Relaxed structures: Ca4Bi2O

In Ca4Bi2O, one Bi atom in 10 was replaced by Ge, As or Se. All runs used one cell of 35 atoms, in which the atoms and the lattice relaxed.

Ca4Bi2O (I4/mmm), relaxed in r2SCAN+SOC:
{"group": "I4/mmm", "cell": {"a": 4.731, "c": 16.505}, "sites": [["Bi", "4e", 0, 0, 0.3597], ["Ca", "4c", 0, 0.5, 0], ["Ca", "4e", 0, 0, 0.1636], ["O", "2a", 0, 0, 0]]}

Ca4Bi2O (I4/mmm), relaxed in r2SCAN0:
{"group": "I4/mmm", "cell": {"a": 4.724, "c": 16.498}, "sites": [["Bi", "4e", 0, 0, 0.3598], ["Ca", "4c", 0, 0.5, 0], ["Ca", "4e", 0, 0, 0.1634], ["O", "2a", 0, 0, 0]]}

Ge substituting for Bi in Ca4Bi2O (I4/mmm), 1 in 10, relaxed in r2SCAN:
{"group": "I4", "cell": {"a": 10.53, "c": 16.517}, "sites": [["Bi", "2a", 0, 0, 0.358], ["Bi", "8c", 0.0992, 0.3026, 0.142], ["Bi", "8c", 0.0993, 0.2978, 0.86], ["Ca", "2a", 0, 0, 0.161], ["Ca", "2a", 0, 0, 0.8141], ["Ca", "4b", 0, 0.5, 0.0011], ["Ca", "8c", 0.0971, 0.2891, 0.6621], ["Ca", "8c", 0.0986, 0.8029, 0.5013], ["Ca", "8c", 0.0994, 0.3002, 0.3383], ["Ca", "8c", 0.1001, 0.8016, 0.0012], ["Ge", "2a", 0, 0, 0.6307], ["O", "2a", 0, 0, 0.0166], ["O", "8c", 0.1003, 0.3001, 0.4995]]}

Ge substituting for Bi in Ca4Bi2O (I4/mmm), 1 in 10, relaxed in PBEsol:
{"group": "I4", "cell": {"a": 10.438, "c": 16.366}, "sites": [["Bi", "2a", 0, 0, 0.3575], ["Bi", "8c", 0.0988, 0.3026, 0.1426], ["Bi", "8c", 0.0993, 0.2979, 0.8595], ["Ca", "2a", 0, 0, 0.1609], ["Ca", "2a", 0, 0, 0.8145], ["Ca", "4b", 0, 0.5, 0.0012], ["Ca", "8c", 0.0971, 0.2886, 0.6617], ["Ca", "8c", 0.0985, 0.8028, 0.5012], ["Ca", "8c", 0.0994, 0.3002, 0.339], ["Ca", "8c", 0.1001, 0.8017, 0.0013], ["Ge", "2a", 0, 0, 0.6305], ["O", "2a", 0, 0, 0.0164], ["O", "8c", 0.1004, 0.3001, 0.4991]]}

Ge substituting for Bi in Ca4Bi2O (I4/mmm), 1 in 10, relaxed in r2SCAN+SOC:
{"group": "I4", "cell": {"a": 10.523, "c": 16.506}, "sites": [["Bi", "2a", 0, 0, 0.3579], ["Bi", "8c", 0.0988, 0.3028, 0.142], ["Bi", "8c", 0.0995, 0.2977, 0.8601], ["Ca", "2a", 0, 0, 0.1613], ["Ca", "2a", 0, 0, 0.8129], ["Ca", "4b", 0, 0.5, 0.0013], ["Ca", "8c", 0.0967, 0.2876, 0.6632], ["Ca", "8c", 0.0985, 0.803, 0.5015], ["Ca", "8c", 0.0994, 0.3005, 0.3388], ["Ca", "8c", 0.1001, 0.8016, 0.0014], ["Ge", "2a", 0, 0, 0.6298], ["O", "2a", 0, 0, 0.0171], ["O", "8c", 0.1004, 0.3002, 0.4976]]}

As substituting for Bi in Ca4Bi2O (I4/mmm), 1 in 10, relaxed in r2SCAN:
{"group": "I4", "cell": {"a": 10.527, "c": 16.517}, "sites": [["As", "2a", 0, 0, 0.6298], ["Bi", "2a", 0, 0, 0.3599], ["Bi", "8c", 0.0995, 0.2976, 0.8593], ["Bi", "8c", 0.1007, 0.3021, 0.1411], ["Ca", "2a", 0, 0, 0.1616], ["Ca", "2a", 0, 0, 0.8121], ["Ca", "4b", 0, 0.5, 0.0013], ["Ca", "8c", 0.0982, 0.2939, 0.6603], ["Ca", "8c", 0.0992, 0.8024, 0.5021], ["Ca", "8c", 0.0994, 0.3001, 0.3336], ["Ca", "8c", 0.0996, 0.8016, 0.0013], ["O", "2a", 0, 0, 0.0171], ["O", "8c", 0.0997, 0.2993, 0.5065]]}

As substituting for Bi in Ca4Bi2O (I4/mmm), 1 in 10, relaxed in PBEsol:
{"group": "I4", "cell": {"a": 10.436, "c": 16.363}, "sites": [["As", "2a", 0, 0, 0.6296], ["Bi", "2a", 0, 0, 0.3593], ["Bi", "8c", 0.0995, 0.2976, 0.8589], ["Bi", "8c", 0.1004, 0.3022, 0.1416], ["Ca", "2a", 0, 0, 0.1616], ["Ca", "2a", 0, 0, 0.8125], ["Ca", "4b", 0, 0.5, 0.0013], ["Ca", "8c", 0.0982, 0.2933, 0.6602], ["Ca", "8c", 0.0992, 0.8023, 0.5019], ["Ca", "8c", 0.0994, 0.3001, 0.3345], ["Ca", "8c", 0.0996, 0.8016, 0.0013], ["O", "2a", 0, 0, 0.0172], ["O", "8c", 0.0998, 0.2993, 0.506]]}

As substituting for Bi in Ca4Bi2O (I4/mmm), 1 in 10, relaxed in r2SCAN+SOC:
{"group": "I4", "cell": {"a": 10.518, "c": 16.508}, "sites": [["As", "2a", 0, 0, 0.6298], ["Bi", "2a", 0, 0, 0.3599], ["Bi", "8c", 0.0995, 0.2977, 0.8594], ["Bi", "8c", 0.1007, 0.302, 0.1409], ["Ca", "2a", 0, 0, 0.1618], ["Ca", "2a", 0, 0, 0.812], ["Ca", "4b", 0, 0.5, 0.0013], ["Ca", "8c", 0.0982, 0.2939, 0.6604], ["Ca", "8c", 0.0992, 0.8024, 0.5021], ["Ca", "8c", 0.0994, 0.3, 0.333], ["Ca", "8c", 0.0996, 0.8016, 0.0013], ["O", "2a", 0, 0, 0.0173], ["O", "8c", 0.0997, 0.2993, 0.507]]}

As substituting for Bi in Ca4Bi2O (I4/mmm), 1 in 10, relaxed in r2SCAN0:
{"group": "I4", "cell": {"a": 10.505, "c": 16.486}, "sites": [["As", "2a", 0, 0, 0.6299], ["Bi", "2a", 0, 0, 0.36], ["Bi", "8c", 0.0995, 0.2977, 0.8595], ["Bi", "8c", 0.1009, 0.3021, 0.1409], ["Ca", "2a", 0, 0, 0.1617], ["Ca", "2a", 0, 0, 0.8127], ["Ca", "4b", 0, 0.5, 0.0013], ["Ca", "8c", 0.0982, 0.2941, 0.6606], ["Ca", "8c", 0.0992, 0.8024, 0.502], ["Ca", "8c", 0.0994, 0.3001, 0.3338], ["Ca", "8c", 0.0996, 0.8016, 0.0013], ["O", "2a", 0, 0, 0.0168], ["O", "8c", 0.0996, 0.2993, 0.506]]}

As substituting for Bi in Ca4Bi2O (I4/mmm), 1 in 10, relaxed in HSE06:
{"group": "I4", "cell": {"a": 10.531, "c": 16.57}, "sites": [["As", "2a", 0, 0, 0.6298], ["Bi", "2a", 0, 0, 0.3597], ["Bi", "8c", 0.0995, 0.2977, 0.8593], ["Bi", "8c", 0.1007, 0.302, 0.1411], ["Ca", "2a", 0, 0, 0.1614], ["Ca", "2a", 0, 0, 0.8118], ["Ca", "4b", 0, 0.5, 0.0015], ["Ca", "8c", 0.0981, 0.2937, 0.6601], ["Ca", "8c", 0.0993, 0.8024, 0.5021], ["Ca", "8c", 0.0993, 0.3001, 0.3329], ["Ca", "8c", 0.0996, 0.8016, 0.0014], ["O", "2a", 0, 0, 0.0175], ["O", "8c", 0.0996, 0.2992, 0.5073]]}

Se substituting for Bi in Ca4Bi2O (I4/mmm), 1 in 10, relaxed in r2SCAN:
{"group": "I4", "cell": {"a": 10.525, "c": 16.547}, "sites": [["Bi", "2a", 0, 0, 0.362], ["Bi", "8c", 0.0994, 0.2974, 0.8588], ["Bi", "8c", 0.1031, 0.3013, 0.1405], ["Ca", "2a", 0, 0, 0.162], ["Ca", "2a", 0, 0, 0.815], ["Ca", "4b", 0, 0.5, 0.0004], ["Ca", "8c", 0.0987, 0.8015, 0.0009], ["Ca", "8c", 0.1, 0.2999, 0.3307], ["Ca", "8c", 0.1007, 0.8003, 0.5015], ["Ca", "8c", 0.101, 0.3042, 0.6604], ["O", "2a", 0, 0, 0.0162], ["O", "8c", 0.0988, 0.2984, 0.5107], ["Se", "2a", 0, 0, 0.63]]}

Se substituting for Bi in Ca4Bi2O (I4/mmm), 1 in 10, relaxed in PBEsol:
{"group": "I4", "cell": {"a": 10.431, "c": 16.397}, "sites": [["Bi", "2a", 0, 0, 0.3614], ["Bi", "8c", 0.0995, 0.2974, 0.8584], ["Bi", "8c", 0.1026, 0.3013, 0.1409], ["Ca", "2a", 0, 0, 0.162], ["Ca", "2a", 0, 0, 0.8151], ["Ca", "4b", 0, 0.5, 0.0005], ["Ca", "8c", 0.0987, 0.8014, 0.0009], ["Ca", "8c", 0.0998, 0.3, 0.3313], ["Ca", "8c", 0.1007, 0.8003, 0.5013], ["Ca", "8c", 0.1007, 0.3029, 0.6602], ["O", "2a", 0, 0, 0.0164], ["O", "8c", 0.0989, 0.2985, 0.5105], ["Se", "2a", 0, 0, 0.6299]]}

Se substituting for Bi in Ca4Bi2O (I4/mmm), 1 in 10, relaxed in r2SCAN+SOC:
{"group": "I4", "cell": {"a": 10.516, "c": 16.544}, "sites": [["Bi", "2a", 0, 0, 0.3621], ["Bi", "8c", 0.0994, 0.2975, 0.8589], ["Bi", "8c", 0.103, 0.3013, 0.1403], ["Ca", "2a", 0, 0, 0.1623], ["Ca", "2a", 0, 0, 0.8147], ["Ca", "4b", 0, 0.5, 0.0004], ["Ca", "8c", 0.0987, 0.8014, 0.001], ["Ca", "8c", 0.1001, 0.2999, 0.33], ["Ca", "8c", 0.1007, 0.8003, 0.5015], ["Ca", "8c", 0.101, 0.3042, 0.6606], ["O", "2a", 0, 0, 0.0165], ["O", "8c", 0.0989, 0.2985, 0.5111], ["Se", "2a", 0, 0, 0.63]]}

Se substituting for Bi in Ca4Bi2O (I4/mmm), 1 in 10, relaxed in HSE06:
{"group": "I4", "cell": {"a": 10.572, "c": 16.569}, "sites": [["Bi", "2a", 0, 0, 0.3623], ["Bi", "8c", 0.0993, 0.2974, 0.859], ["Bi", "8c", 0.1031, 0.3013, 0.1404], ["Ca", "2a", 0, 0, 0.1613], ["Ca", "2a", 0, 0, 0.8137], ["Ca", "4b", 0, 0.5, 0.0005], ["Ca", "8c", 0.0987, 0.8017, 0.0009], ["Ca", "8c", 0.1, 0.2997, 0.3306], ["Ca", "8c", 0.1007, 0.8003, 0.5018], ["Ca", "8c", 0.1011, 0.3047, 0.6596], ["O", "2a", 0, 0, 0.0171], ["O", "8c", 0.0989, 0.2984, 0.5117], ["Se", "2a", 0, 0, 0.6294]]}
